Relaxed structures: Hf3N4

The amount of Zn in Hf3N4 was varied, by putting it in place of one Hf atom in cells of 56, 28 and 14 atoms. In each cell the atoms and the lattice relaxed.

Zn substituting for Hf in Hf3N4 (I-43d), 4.17% Zn, relaxed in r2SCAN (our DFT code):
{"group": "I-4", "cell": {"a": 9.487, "c": 13.411}, "sites": [["Hf", "2b", 0, 0, 0.5], ["Hf", "2c", 0, 0.5, 0.25], ["Hf", "2d", 0, 0.5, 0.75], ["Hf", "8g", 0.0565, 0.3033, 0.94], ["Hf", "8g", 0.0615, 0.8185, 0.1835], ["Hf", "8g", 0.0616, 0.312, 0.4381], ["Hf", "8g", 0.0624, 0.8091, 0.6848], ["Hf", "8g", 0.2489, 0.7498, 0.3725], ["N", "8g", 0.0591, 0.8745, 0.3442], ["N", "8g", 0.0602, 0.3743, 0.0951], ["N", "8g", 0.0605, 0.3735, 0.5957], ["N", "8g", 0.0626, 0.8701, 0.8383], ["N", "8g", 0.1231, 0.3099, 0.7819], ["N", "8g", 0.1255, 0.8115, 0.5285], ["N", "8g", 0.1257, 0.8091, 0.0267], ["N", "8g", 0.1283, 0.3132, 0.2821], ["Zn", "2a", 0, 0, 0]]}

Zn substituting for Hf in Hf3N4 (I-43d), 4.17% Zn, relaxed in PBEsol (our DFT code):
{"group": "I-4", "cell": {"a": 9.406, "c": 13.323}, "sites": [["Hf", "2a", 0, 0, 0], ["Hf", "2c", 0, 0.5, 0.25], ["Hf", "2d", 0, 0.5, 0.75], ["Hf", "8g", 0.0583, 0.3053, 0.5603], ["Hf", "8g", 0.0614, 0.8182, 0.3166], ["Hf", "8g", 0.0617, 0.3122, 0.0621], ["Hf", "8g", 0.0628, 0.8099, 0.8148], ["Hf", "8g", 0.2493, 0.7502, 0.1272], ["N", "8g", 0.0553, 0.8746, 0.1541], ["N", "8g", 0.0559, 0.3741, 0.9027], ["N", "8g", 0.0565, 0.3744, 0.4028], ["N", "8g", 0.059, 0.8699, 0.6596], ["N", "8g", 0.1234, 0.3063, 0.7204], ["N", "8g", 0.1255, 0.8074, 0.9733], ["N", "8g", 0.1264, 0.8055, 0.4748], ["N", "8g", 0.1278, 0.3088, 0.22], ["Zn", "2b", 0, 0, 0.5]]}

Zn substituting for Hf in Hf3N4 (I-43d), 8.33% Zn, relaxed in r2SCAN (our DFT code):
{"group": "P-4", "cell": {"a": 6.691, "c": 6.725}, "sites": [["Hf", "1b", 0, 0, 0.5], ["Hf", "2g", 0, 0.5, 0.26], ["Hf", "4h", 0.14, 0.7483, 0.8804], ["Hf", "4h", 0.2542, 0.3779, 0.6372], ["N", "4h", 0.0617, 0.6854, 0.5673], ["N", "4h", 0.0685, 0.8137, 0.1923], ["N", "4h", 0.1835, 0.4376, 0.951], ["N", "4h", 0.3086, 0.4297, 0.3252], ["Zn", "1c", 0.5, 0.5, 0]]}

Zn substituting for Hf in Hf3N4 (I-43d), 8.33% Zn, relaxed in PBEsol (our DFT code):
{"group": "P-4", "cell": {"a": 6.631, "c": 6.682}, "sites": [["Hf", "1b", 0, 0, 0.5], ["Hf", "2g", 0, 0.5, 0.259], ["Hf", "4h", 0.1359, 0.7474, 0.8799], ["Hf", "4h", 0.2546, 0.3782, 0.6372], ["N", "4h", 0.0657, 0.6813, 0.5622], ["N", "4h", 0.0715, 0.8186, 0.1954], ["N", "4h", 0.179, 0.4323, 0.9528], ["N", "4h", 0.3121, 0.4256, 0.3212], ["Zn", "1c", 0.5, 0.5, 0]]}

Zn substituting for Hf in Hf3N4 (I-43d), 16.7% Zn, relaxed in r2SCAN (our DFT code):
{"group": "I-4", "cell": {"a": 6.638, "c": 6.801}, "sites": [["Hf", "2d", 0, 0.5, 0.75], ["Hf", "8g", 0.1314, 0.7539, 0.132], ["N", "8g", 0.0579, 0.6837, 0.4448], ["N", "8g", 0.0755, 0.8082, 0.8236], ["Zn", "2b", 0, 0, 0.5]]}

Zn substituting for Hf in Hf3N4 (I-43d), 16.7% Zn, relaxed in PBEsol (our DFT code):
{"group": "I-4", "cell": {"a": 6.574, "c": 6.773}, "sites": [["Hf", "2d", 0, 0.5, 0.75], ["Hf", "8g", 0.1282, 0.753, 0.1321], ["N", "8g", 0.0634, 0.6795, 0.4479], ["N", "8g", 0.0796, 0.8121, 0.8205], ["Zn", "2b", 0, 0, 0.5]]}

Zn substituting for Hf in Hf3N4 (I-43d), 16.7% Zn, relaxed in LDA (VASP):
{"group": "I-4", "cell": {"a": 6.503, "c": 6.725}, "sites": [["Hf", "2d", 0, 0.5, 0.75], ["Hf", "8g", 0.1275, 0.753, 0.132], ["N", "8g", 0.0642, 0.6788, 0.449], ["N", "8g", 0.0808, 0.8131, 0.8201], ["Zn", "2b", 0, 0, 0.5]]}
